Relaxed structures: SnGeBi4Te8

The amount of Sb in a sheet of SnGeBi4Te8 was varied, by putting it in place of one Bi atom (site 1 of 2) in cells of 28 and 14 atoms. In each cell the atoms and the in-plane lattice relaxed.

A sheet of SnGeBi4Te8, relaxed in HSE06 (our DFT code):
14
Lattice="0 -7.59 0 4.3715 0 0 0 0 24.2922" pbc="T T F"
Te 2.186 -3.756 6.598
Te 0 -0.023 6.637
Bi 0 -5.04 8.292
Bi 2.186 -1.275 8.326
Te 2.186 -6.24 10.354
Te 0 -2.61 10.417
Ge 2.186 -3.795 12.146
Sn 0 0 12.146
Te 0 -4.98 13.875
Te 2.186 -1.35 13.938
Bi 2.186 -6.315 15.966
Bi 0 -2.55 16
Te 0 -7.567 17.655
Te 2.186 -3.834 17.694

A sheet of SnGeBi4Te8, relaxed in LDA (VASP):
14
Lattice="0 -7.4771 0 4.3066 0 0 0 0 24.2922" pbc="T T F"
Te 2.153 -3.691 6.625
Te 0 -0.031 6.673
Bi 0 -4.97 8.328
Bi 2.153 -1.253 8.405
Te 2.153 -6.146 10.384
Te 0 -2.573 10.449
Ge 2.153 -3.739 12.146
Sn 0 0 12.146
Te 0 -4.904 13.843
Te 2.153 -1.331 13.909
Bi 2.153 -6.224 15.887
Bi 0 -2.507 15.964
Te 0 -7.446 17.619
Te 2.153 -3.786 17.667

Sb substituting for Bi (site 1 of 2) in a sheet of SnGeBi4Te8, 12.5% Sb, relaxed in HSE06 (our DFT code):
28
Lattice="-8.7222 0 0 4.3611 -7.5639 0 0 0 24.2922" pbc="T T F"
Te -6.538 -3.749 6.597
Te -2.184 -3.749 6.597
Te -4.361 -0.019 6.623
Te 0 -0.013 6.632
Bi -4.361 -5.023 8.334
Bi 0 -5.027 8.294
Bi -6.546 -1.28 8.305
Bi -2.176 -1.28 8.305
Te -2.177 -6.215 10.366
Te 2.177 -6.215 10.366
Te -4.361 -2.593 10.426
Te 0 -2.595 10.415
Ge -2.199 -3.812 12.101
Ge 2.199 -3.812 12.101
Sn 0 -0.005 12.16
Sn 0 -7.562 12.251
Te -4.361 -4.96 13.869
Te 0 -4.952 13.898
Te -6.552 -1.335 13.964
Te -2.17 -1.335 13.964
Bi -2.163 -6.307 15.931
Bi 2.163 -6.307 15.931
Bi -4.361 -2.525 15.992
Sb 0 -2.536 16.052
Te 0 -0.041 17.628
Te 0 -7.533 17.653
Te -2.115 -3.775 17.668
Te 2.115 -3.775 17.668

Sb substituting for Bi (site 1 of 2) in a sheet of SnGeBi4Te8, 12.5% Sb, relaxed in PBEsol (our DFT code):
28
Lattice="-8.643 0 0 4.3215 -7.4937 0 0 0 24.2922" pbc="T T F"
Te -6.479 -3.706 6.606
Te -2.164 -3.706 6.606
Te -4.321 -0.033 6.646
Te 0 -0.029 6.654
Bi -4.321 -4.981 8.322
Bi 0 -4.983 8.308
Bi -6.481 -1.256 8.383
Bi -2.162 -1.256 8.383
Te -2.155 -6.162 10.383
Te 2.155 -6.162 10.383
Te 0 -2.58 10.443
Te -4.321 -2.574 10.453
Sn 0 -0.001 12.146
Ge -6.48 -3.747 12.151
Ge -2.163 -3.747 12.151
Sn -4.321 0 12.186
Te -4.321 -4.914 13.854
Te 0 -4.9 13.871
Te -6.497 -1.341 13.937
Te -2.146 -1.341 13.937
Bi -2.153 -6.241 15.907
Bi 2.153 -6.241 15.907
Bi -4.321 -2.506 15.978
Sb 0 -2.514 15.952
Te 0 -7.462 17.646
Te -2.089 -3.746 17.648
Te 2.089 -3.746 17.648
Te 0 -0.05 17.602

Sb substituting for Bi (site 1 of 2) in a sheet of SnGeBi4Te8, 12.5% Sb, relaxed in r2SCAN (our DFT code):
28
Lattice="-8.7591 0 0 4.3795 -7.5953 0 0 0 24.2922" pbc="T T F"
Te -6.567 -3.766 6.572
Te -2.192 -3.766 6.572
Te -4.38 -0.018 6.599
Te 0 -0.014 6.608
Bi -4.38 -5.045 8.309
Bi 0 -5.048 8.283
Bi -6.571 -1.281 8.3
Bi -2.188 -1.281 8.3
Te -2.187 -6.247 10.367
Te 2.187 -6.247 10.367
Te -4.38 -2.601 10.426
Te 0 -2.603 10.416
Ge -2.199 -3.818 12.118
Ge 2.199 -3.818 12.118
Sn 0 -7.594 12.225
Sn 0 -0.004 12.157
Te -4.38 -4.987 13.874
Te 0 -4.978 13.898
Te -6.579 -1.34 13.958
Te -2.18 -1.34 13.958
Bi -2.177 -6.331 15.954
Bi 2.177 -6.331 15.954
Bi -4.38 -2.538 16.004
Sb 0 -2.548 16.04
Te 0 -7.569 17.682
Te -2.126 -3.79 17.69
Te 2.126 -3.79 17.69
Te 0 -0.044 17.654

Sb substituting for Bi (site 1 of 2) in a sheet of SnGeBi4Te8, 25% Sb, relaxed in HSE06 (our DFT code):
14
Lattice="0 -7.5601 0 4.3495 0 0 0 0 24.2922" pbc="T T F"
Te 2.175 -3.752 6.587
Te 0 -0.009 6.616
Bi 0 -5.025 8.33
Bi 2.175 -1.294 8.277
Te 2.175 -6.212 10.368
Te 0 -2.592 10.419
Ge 2.175 -3.847 12.043
Sn 0 0 12.273
Te 0 -4.944 13.896
Te 2.175 -1.326 14.001
Bi 2.175 -6.315 15.895
Sb 0 -2.508 16.059
Te 0 -0.03 17.629
Te 2.175 -3.727 17.651

Sb substituting for Bi (site 1 of 2) in a sheet of SnGeBi4Te8, 25% Sb, relaxed in PBEsol (our DFT code):
14
Lattice="0 -7.4886 0 4.3113 0 0 0 0 24.2922" pbc="T T F"
Te 2.156 -3.7 6.603
Te 0 -0.025 6.647
Bi 0 -4.978 8.318
Bi 2.156 -1.254 8.383
Te 2.156 -6.159 10.39
Te 0 -2.572 10.452
Ge 2.156 -3.746 12.156
Sn 0 -0.002 12.186
Te 0 -4.895 13.877
Te 2.156 -1.349 13.958
Bi 2.156 -6.242 15.904
Sb 0 -2.504 15.951
Te 2.156 -3.71 17.613
Te 0 -0.052 17.61

Sb substituting for Bi (site 1 of 2) in a sheet of SnGeBi4Te8, 25% Sb, relaxed in r2SCAN (our DFT code):
14
Lattice="0 -7.5887 0 4.3687 0 0 0 0 24.2922" pbc="T T F"
Te 2.184 -3.765 6.565
Te 0 -0.008 6.596
Bi 0 -5.047 8.31
Bi 2.184 -1.295 8.279
Te 2.184 -6.238 10.373
Te 0 -2.595 10.42
Ge 2.184 -3.851 12.075
Sn 0 -0.006 12.248
Te 0 -4.965 13.895
Te 2.184 -1.331 13.992
Bi 2.184 -6.335 15.927
Sb 0 -2.525 16.044
Te 2.184 -3.744 17.668
Te 0 -0.032 17.655

Sb substituting for Bi (site 1 of 2) in a sheet of SnGeBi4Te8, 25% Sb, relaxed in LDA (VASP):
14
Lattice="0 -7.4444 0 4.2862 0 0 0 0 24.2922" pbc="T T F"
Te 2.143 -3.677 6.62
Te 0 -0.027 6.664
Bi 0 -4.949 8.334
Bi 2.143 -1.245 8.406
Te 2.143 -6.125 10.399
Te 0 -2.556 10.46
Ge 2.143 -3.721 12.158
Sn 0 -0.001 12.183
Te 0 -4.869 13.869
Te 2.143 -1.339 13.947
Bi 2.143 -6.204 15.887
Sb 0 -2.49 15.93
Te 2.143 -3.687 17.595
Te 0 -0.054 17.593
